Relaxed structures: In2GaSb3

Biaxial strain was applied to In2GaSb3 in the (0001) plane. Positive strain is tensile. Indices refer to the conventional cell of the ordered crystal (P3m1). On the cubic axes of the simpler crystal in which Ga and In aren't told apart, (0001) is of the type {111}. The atoms and the rest of the lattice relaxed, so that the only stress is the imposed one.

In2GaSb3 (P3m1), +1% biaxial strain in the (0001) plane, relaxed in PBEsol (VASP):
{"group": "P3m1", "cell": {"a": 4.562, "c": 11.013}, "sites": [["Ga", "1a", 0, 0, 0.332], ["In", "1b", "1/3", "2/3", 0.0053], ["In", "1c", "2/3", "1/3", 0.6611], ["Sb", "1a", 0, 0, 0.5731], ["Sb", "1b", "1/3", "2/3", 0.2618], ["Sb", "1c", "2/3", "1/3", 0.9168]]}

In2GaSb3 (P3m1), +1% biaxial strain in the (0001) plane, relaxed in LDA (CP2K):
{"group": "P3m1", "cell": {"a": 4.523, "c": 10.915}, "sites": [["Ga", "1a", 0, 0, 0.332], ["In", "1b", "1/3", "2/3", 0.0052], ["In", "1c", "2/3", "1/3", 0.6611], ["Sb", "1a", 0, 0, 0.5731], ["Sb", "1b", "1/3", "2/3", 0.2617], ["Sb", "1c", "2/3", "1/3", 0.9169]]}

In2GaSb3 (P3m1), +2% biaxial strain in the (0001) plane, relaxed in PBEsol (VASP):
{"group": "P3m1", "cell": {"a": 4.607, "c": 10.949}, "sites": [["Ga", "1a", 0, 0, 0.3314], ["In", "1b", "1/3", "2/3", 0.0042], ["In", "1c", "2/3", "1/3", 0.6601], ["Sb", "1a", 0, 0, 0.5741], ["Sb", "1b", "1/3", "2/3", 0.2625], ["Sb", "1c", "2/3", "1/3", 0.9177]]}

In2GaSb3 (P3m1), +2% biaxial strain in the (0001) plane, relaxed in LDA (CP2K):
{"group": "P3m1", "cell": {"a": 4.568, "c": 10.852}, "sites": [["Ga", "1a", 0, 0, 0.3315], ["In", "1b", "1/3", "2/3", 0.0041], ["In", "1c", "2/3", "1/3", 0.6601], ["Sb", "1a", 0, 0, 0.5742], ["Sb", "1b", "1/3", "2/3", 0.2624], ["Sb", "1c", "2/3", "1/3", 0.9177]]}

In2GaSb3 (P3m1), +3% biaxial strain in the (0001) plane, relaxed in PBEsol (VASP):
{"group": "P3m1", "cell": {"a": 4.652, "c": 10.888}, "sites": [["Ga", "1a", 0, 0, 0.3309], ["In", "1b", "1/3", "2/3", 0.0031], ["In", "1c", "2/3", "1/3", 0.6592], ["Sb", "1a", 0, 0, 0.5751], ["Sb", "1b", "1/3", "2/3", 0.2631], ["Sb", "1c", "2/3", "1/3", 0.9185]]}

In2GaSb3 (P3m1), +3% biaxial strain in the (0001) plane, relaxed in LDA (CP2K):
{"group": "P3m1", "cell": {"a": 4.613, "c": 10.791}, "sites": [["Ga", "1a", 0, 0, 0.3309], ["In", "1b", "1/3", "2/3", 0.0031], ["In", "1c", "2/3", "1/3", 0.6593], ["Sb", "1a", 0, 0, 0.5752], ["Sb", "1b", "1/3", "2/3", 0.2629], ["Sb", "1c", "2/3", "1/3", 0.9186]]}

In2GaSb3 (P3m1), +3% biaxial strain in the (0001) plane, other dimensions held, relaxed in PBEsol (VASP):
{"group": "P3m1", "cell": {"a": 4.652, "c": 11.082}, "sites": [["Ga", "1a", 0, 0, 0.3321], ["In", "1b", "1/3", "2/3", 0.0041], ["In", "1c", "2/3", "1/3", 0.6603], ["Sb", "1a", 0, 0, 0.5742], ["Sb", "1b", "1/3", "2/3", 0.2619], ["Sb", "1c", "2/3", "1/3", 0.9175]]}

In2GaSb3 (P3m1), +3% biaxial strain in the (0001) plane, other dimensions held, relaxed in LDA (CP2K):
{"group": "P3m1", "cell": {"a": 4.613, "c": 10.979}, "sites": [["Ga", "1a", 0, 0, 0.3321], ["In", "1b", "1/3", "2/3", 0.004], ["In", "1c", "2/3", "1/3", 0.6603], ["Sb", "1a", 0, 0, 0.5742], ["Sb", "1b", "1/3", "2/3", 0.2618], ["Sb", "1c", "2/3", "1/3", 0.9175]]}
